Computed properties of Ga8Te3Se (Amm2)

This crystal was derived from Sc2Te (I4/mmm) by replacing 25% of the Te by Se in an ordered pattern, then replacing Sc by Ga.

Structure relaxed by PBEsol in our DFT code. Also run on that structure: the hybrid HSE06 (our DFT code). Relaxed separately: the machine-learned potential MACE-MPA-0 and r2SCAN (our DFT code).

Computing times, on virtual CPUs of a shared AMD EPYC server
Method | k-points | One run
PBEsol (our DFT code) | 6×6×6 | 2 min on 1 CPU
r2SCAN (our DFT code) | 6×6×6 | 2 min on 1 CPU
mBEEF (VASP) | 6×6×6 | not given
HSE06 (our DFT code) | 6×6×6 | 89 s on 12 CPUs
HISS (our DFT code) | 6×6×6 | 86 s on 12 CPUs
MACE-MPA-0 | n/a | under 1 s on 1 CPU
One run is the wall time to compute the 12-atom cell from scratch, at fixed geometry with those k-points, plus any analysis of its bands, orbitals and charges, which differs between methods.

A machine-learned potential finds that this structure, once disturbed, distorts and gains at least 25 meV per atom. HSE06 tends to make a metal's bands too wide and its moments too large, so a GGA is often nearer to measurement. The density of states is a broadened average over interpolated bands, and can be 20% or more from the value at the Fermi level itself.

The crystal is orthorhombic (Amm2). Its primitive cell in POSCAR format:
Ga8Te3Se
1.0
-4.2941 4.2941 0
-4.3207 -4.3207 0
2.1603 2.1603 7.3463
Ga Se Te
8 1 3
Direct
0.7556 0.248 0.9953
0.2444 0.7473 0.9953
0.2444 0.248 0.9953
0.7556 0.7473 0.9953
0 0.1661 0.3322
0.5 0.6449 0.2898
0.5 0.3497 0.6994
0 0.8499 0.6997
0 0.3459 0.6918
0.5 0.8398 0.6796
0.5 0.1559 0.3118
0 0.6573 0.3147

At 0 K, PBEsol finds it unstable, with imaginary vibration at the zone centre (down to 53i cm⁻¹).

Formation energy (eV/atom): PBEsol gives −0.070, MACE-MPA-0 gives −0.114, r2SCAN gives 0.015
Volume per atom (Å³): PBEsol gives 22.72, MACE-MPA-0 gives 24.13, r2SCAN gives 23.85
Density of states within 0.4 eV of E_F (states/eV per atom): PBEsol gives 0.30, HSE06 gives 0.24, r2SCAN gives 0.28
Highest phonon at Γ (cm⁻¹): PBEsol gives 140, MACE-MPA-0 gives 128, r2SCAN gives 136

It has no band gap in PBEsol, and the states at the Fermi level are mainly Te p, Ga s and Ga p. It has none in HSE06 or HISS either.